Mg2SiGeO6 (Amm2)

This crystal was built from MgSiO3 (Cmcm) by making a 2 + 2 superlattice of Si and Ge (001) planes.

VASP relaxed the cell in r2SCAN, with PBE PAW potentials (O, Mg, Si, Ge_d), a 520 eV cutoff, Gaussian smearing of 0.02 eV. That geometry also served for the hybrid HSE06 (VASP). A copy was also relaxed with PBEsol (VASP).

Computing times, on virtual CPUs of a shared Intel Xeon server
Method | k-points | One run
r2SCAN (VASP) | 8×8×2 | 4.4 min on 4 CPUs
PBEsol (VASP) | 8×8×2 | 5.8 min on 1 CPU
MN12-L (VASP) | 8×8×2 | 15 min on 8 CPUs
mBJ (VASP) | 8×8×2 | 6.2 min on 2 CPUs
PBEsol0 (VASP) | 4×4×1 | 4.5 min on 12 CPUs
HSE06 (VASP) | 4×4×1 | 6.1 min on 12 CPUs
HSE06+BSE (VASP) | 7×7×2 | 16 min on 16 CPUs
One run is the wall time to compute the 20-atom cell from scratch, at fixed geometry with those k-points, plus any analysis of its bands, orbitals and charges, which differs between methods. The time of a method with +BSE in its name includes its semilocal bands and screening, but not the run whose gap it borrows.

data_Mg2SiGeO6
_symmetry_space_group_name_H-M 'Amm2'
_symmetry_Int_Tables_number 38
_cell_length_a 13.588
_cell_length_b 2.748
_cell_length_c 9.211
_cell_angle_alpha 90
_cell_angle_beta 90
_cell_angle_gamma 90
loop_
_atom_site_label
_atom_site_fract_x
_atom_site_fract_y
_atom_site_fract_z
O1 0.5 0 0.9105
O2 0 0 0.9332
O3 0.2427 0 0.0783
O4 0.3398 0 0.3618
O5 0.1483 0 0.3801
O6 0.4034 0 0.6268
O7 0.0948 0 0.6312
Mg1 0.5 0 0.2514
Mg2 0 0 0.268
Mg3 0.2417 0 0.7403
Ge1 0.3716 0 0.9946
Si1 0.1216 0 0.0053

Mg has 8 O at 2.01 to 2.43 Å; Si has 6 O at 1.78 to 1.83 Å; Ge has 6 O at 1.89 to 1.91 Å.

At 0 K, the machine-learned potential MACE-MPA-0 finds no imaginary vibration in a supercell of 80 atoms.

Property | r2SCAN | HSE06 | PBEsol
Band gap (eV) | 4.39 | 5.51 | 3.51
Formation energy (eV/atom) | −2.556 | n/a | −2.435
Volume per atom (Å³) | 8.60 | n/a | 8.67
Harmonic-mean electron mass (m_e) | 0.416 | n/a | 0.379
Harmonic-mean hole mass (m_e) | 2.01 | n/a | n/a

In r2SCAN the gap is nearly direct in this ordered cell; the valence edge is mainly O p; the conduction edge is mainly Ge s and O s. Excitons were added by the Bethe-Salpeter equation (HSE06+BSE, in VASP), on PBEsol bands moved rigidly to the gap of HSE06. The equation's k-mesh and limited bands can put its refractive index 5% off, or 10% near the absorption edge. HSE06's gap is often 1 to 3 eV too narrow in a wide-gap crystal, and about 1 eV in a thin film, which puts the excitons too low by as much, and an index up to 15% too high. In HSE06+BSE, the mean refractive index at 589 nm is 1.91.